Tetragonal MgCuSn2Sb4 from first principles

MgCuSn2Sb4 was modelled from ZnSnSb2 (I-42d) by making a 3 + 3 superlattice of Zn and Mg (001) planes, then replacing Zn by Cu.

Method
The DFT code relaxed the cell in r2SCAN, with the DFT code's soft PAW datasets, plane waves to 500 eV, Gaussian smearing of 0.1 eV. A copy was also relaxed with the hybrid HSE06, PBEsol and the machine-learned potential PET-OMAD-S.

Computing times, on virtual CPUs of a shared AMD EPYC server
Method | k-points | One run
r2SCAN | 5×5×5 | 3.2 min on 6 CPUs
PBEsol | 5×5×5 | 4.2 min on 2 CPUs
HSE06 | 5×5×5 | 3.3 min on 16 CPUs
PET-OMAD-S | n/a | under 1 s on 1 CPU
One run is the wall time to compute the 24-atom cell from scratch, at fixed geometry with those k-points, plus any analysis of its bands, orbitals and charges, which differs between methods.

HSE06 tends to make a metal's bands too wide and its moments too large, so a GGA is often nearer to measurement. The density of states is a broadened average over interpolated bands, and can be 20% or more from the value at the Fermi level itself.

Properties
Method | Formation energy (eV/atom) | Volume per atom (Å³) | Bulk modulus (GPa) | Density of states within 0.4 eV of E_F (states/eV per atom)
r2SCAN | −0.057 | 32.05 | n/a | 0.33
HSE06 | −0.052 | 32.07 | n/a | 0.29
PBEsol | 0.022 | 31.53 | n/a | 0.34
PET-OMAD-S | 0.028 | 31.46 | 44 | n/a

It has no band gap in r2SCAN, and the states at the Fermi level are mainly Sb p. It has none in HSE06 either.

Stability
At 0 K, PET-OMAD-S finds no imaginary vibration at the zone centre.

Structure
The crystal is tetragonal, I-4 (No. 82), with a = 6.372 Å, c = 37.896 Å. Its sites are Mg 4f (0, 1/2, 0.0869), 2b (0, 0, 1/2); Cu 2d (1/2, 0, 1/4), 4e (0, 0, 0.1704); Sn 4f (1/2, 0, 0.0891), 2c (0, 1/2, 1/4), 4e (0, 0, 0.3275), 2a (0, 0, 0); Sb 8g (0.254, 0.252, 0.0440), 8g (0.260, 0.273, 0.3672), 8g (0.245, 0.206, 0.2113).